Relaxed structures: BP

The crystal structure of BP was changed from zinc blende to wurtzite, rocksalt or NiAs type. The composition was held, and the atoms and the lattice relaxed within each structure's symmetry.

BP (F-43m), relaxed in PBE+D3 (VASP):
{"group": "F-43m", "cell": {"a": 4.523}, "sites": [["B", "4a", 0, 0, 0], ["P", "4c", 0.25, 0.25, 0.25]]}

BP (P63mc), relaxed in PBE+D3 (VASP):
{"group": "P6_3mc", "cell": {"a": 3.182, "c": 5.281}, "sites": [["B", "2b", "1/3", "2/3", 0.0005], ["P", "2b", "1/3", "2/3", 0.3745]]}

BP (Fm-3m), relaxed in PBE+D3 (VASP):
{"group": "Fm-3m", "cell": {"a": 4.289}, "sites": [["B", "4a", 0, 0, 0], ["P", "4b", 0, 0, 0.5]]}

BP (P63/mmc), unstable to distortion according to a learned potential, relaxed in PBE+D3 (VASP):
{"group": "P6_3/mmc", "cell": {"a": 3.034, "c": 5.056}, "sites": [["B", "2a", 0, 0, 0], ["P", "2c", "1/3", "2/3", 0.25]]}
